Cubic VMnFe4 from first principles

VMnFe4 was modelled from VMoFe4 (F-43m) by replacing Mo by Mn.

How was it computed?
We optimised the atoms and lattice with plane-wave r2SCAN in our DFT code, keeping the symmetry. For comparison we relaxed it with the machine-learned potential PET-OMat-S.

Computing times, on virtual CPUs of a shared AMD EPYC server
Method | k-points | One run
r2SCAN (our DFT code) | 9×9×9 | 1.7 min on 1 CPU
SCAN (VASP) | 9×9×9 | not given
PET-OMat-S | n/a | under 1 s on 1 CPU
PBEsol+DMFT (w2dynamics) | 16×16×16 | not given
One run is the wall time to compute the 6-atom cell from scratch, at fixed geometry with those k-points, plus any analysis of its bands, orbitals and charges, which differs between methods. DMFT's k-points and times are for primitive cells, which can have fewer atoms, and one run covers its bands and all the iterations of its loop.

r2SCAN tends to overstate a metal's moments. The formation energy's elemental references include antiferromagnetic fcc Mn. Bulk VMnFe4 was computed with parallel spins. At its relaxed geometry under PBEsol, one antiparallel start ends about 15 meV per magnetic atom higher, and no other order was tried. That test may not hold for r2SCAN, which finds much larger moments.

What does the calculation predict?
Property | Method and value
Formation energy (eV/atom) | PET-OMat-S gives 0.014
Volume per atom (Å³) | PET-OMat-S gives 11.80
Bulk modulus (GPa) | PET-OMat-S gives 133

LDA in the program GPAW has no result, as it didn't converge within the allowed steps. The hybrid HSE06 in our DFT code has no result, as its electronic state failed the program's own checks. Dynamical mean-field theory (PBEsol+DMFT in w2dynamics; U = 6.6 eV and J = 0.82 eV on Fe d; U = 6 eV and J = 0.76 eV on Mn d; U = 4.9 eV and J = 0.64 eV on V d) describes the paramagnet at 600 K. Such results depend on U and J. The paramagnet is a metal whose carriers scatter off the localised d electrons of Mn, so no mass enhancement is given. It has unscreened d moments of up to 3.6 μB.

What is known of its stability?
At 0 K, PBEsol in our DFT code finds no imaginary vibration at the zone centre.

Where are the atoms?
data_VMnFe4
_symmetry_space_group_name_H-M 'F-43m'
_symmetry_Int_Tables_number 216
_cell_length_a 6.76
_cell_length_b 6.76
_cell_length_c 6.76
_cell_angle_alpha 90
_cell_angle_beta 90
_cell_angle_gamma 90
loop_
_atom_site_label
_atom_site_fract_x
_atom_site_fract_y
_atom_site_fract_z
V1 0 0 0
Fe1 0.1245 0.1245 0.6245
Mn1 0.25 0.25 0.25